Computed properties of Ag2Zn4AlGaO8 (Amm2)

This crystal was modelled from AgZn2AlO4 (I-42m) by replacing 50% of the Al by Ga in an ordered pattern.

VASP relaxed the cell in HSE06, with PBE PAW potentials (O, Al, Zn, Ga_d, Ag), a 520 eV cutoff, Gaussian smearing of 0.1 eV, 25% exact exchange screened at 0.2 1/Å, and energies, forces and stresses corrected to twice the k-points along each axis by r2SCAN's change. A copy was also relaxed with r2SCAN (VASP) and the machine-learned potential MACE-MPA-0.

Computing times, on virtual CPUs of a shared Intel Xeon server
Method | k-points | One run
HSE06 (VASP) | 3×3×3 | 14 min on 16 CPUs
r2SCAN (VASP) | 6×6×5 | 3.5 min on 12 CPUs
LAK (VASP) | 6×6×5 | 9.1 min on 4 CPUs
B3LYP (VASP) | 3×3×3 | 5.6 min on 16 CPUs
MACE-MPA-0 | n/a | under 1 s on 1 CPU
One run is the wall time to compute the 16-atom cell from scratch, at fixed geometry with those k-points, plus any analysis of its bands, orbitals and charges, which differs between methods. Semilocal runs correct the energies, forces and stresses of HSE06 (VASP) for a coarse k-mesh, and a single run's time leaves them out.

The HSE06 k-mesh is coarse, which can put its gap about 0.05 eV off.

The crystal is orthorhombic, Amm2 (No. 38), with a = 6.839 Å, b = 6.837 Å, c = 8.571 Å. Its sites are O 4c (0.210, 0, 0.635), 4c (0.299, 0, 0.131), 4d (0, 0.209, 0.363), 4e (1/2, 0.298, 0.371); Ga 2a (0, 0, 0.500); Al 2b (1/2, 0, 0.000); Zn 8f (0.253, 0.249, 0.250); Ag 2a (0, 0, 0.004), 2b (1/2, 0, 0.496).

Method | Band gap (eV) | Formation energy (eV/atom) | Volume per atom (Å³) | Bulk modulus (GPa)
HSE06 | 1.74 | −1.561 | 12.52 | n/a
r2SCAN | 0.58 | −1.662 | 12.40 | n/a
MACE-MPA-0 | n/a | −1.581 | 12.94 | 115

In HSE06 the gap is indirect; the conduction edge is mainly O s and Zn s. PBEsol+D3(BJ) in the program GPAW disagrees on the band gap, giving 0.05 eV. PBEsol in the program Quantum ESPRESSO disagrees on the band gap, giving 0.10 eV.

At 0 K, MACE-MPA-0 finds no imaginary vibration at the zone centre.